Hf3TiW8 (R3m)

Hf3TiW8 was modelled from Hf3ZrW8 (R3m; itself made from HfW2 by substitution) by replacing Zr by Ti.

The geometry is from PBE (Quantum ESPRESSO, 50 Ry cutoff) under symmetry constraints. Values from the machine-learned potential PET-OMat-S follow a separate relaxation.

Computing times, on virtual CPUs of a shared server
Method | k-points | One run
PBE (Quantum ESPRESSO) | 6×6×6 | 5.1 min on 8 CPUs
r2SCAN+rVV10 (VASP) | 6×6×6 | not given
PET-OMat-S | n/a | under 1 s on 1 CPU
One run is the wall time to compute the 12-atom cell from scratch, at fixed geometry with those k-points, plus any analysis of its bands, orbitals and charges, which differs between methods.

The density of states is a broadened average over interpolated bands, and can be 20% or more from the value at the Fermi level itself.

The crystal is trigonal (R3m). Its primitive cell in POSCAR format:
Hf3TiW8
1.0
-5.3605 0 0
2.6802 -4.6423 0
2.6802 1.5474 8.7565
Ti Hf W
1 3 8
Direct
0.7501 0.8751 0.6252
0.9986 0.9993 0.9979
0.7498 0.3749 0.1247
0.0013 0.5007 0.502
0.3762 0.4384 0.3141
0.3762 0.9378 0.3141
0.3749 0.6875 0.0624
0.8756 0.9378 0.3141
0.3739 0.9368 0.811
0.3739 0.4371 0.811
0.3752 0.1876 0.5627
0.8742 0.4371 0.811

At 0 K, PET-OMat-S finds no imaginary vibration in a supercell of 48 atoms.

Method | Formation energy (eV/atom) | Volume per atom (Å³) | Bulk modulus (GPa) | Density of states within 0.4 eV of E_F (states/eV per atom)
PBE | −0.115 | 18.16 | n/a | 0.47
PET-OMat-S | −0.098 | 18.17 | 214 | n/a

It has no band gap in PBE.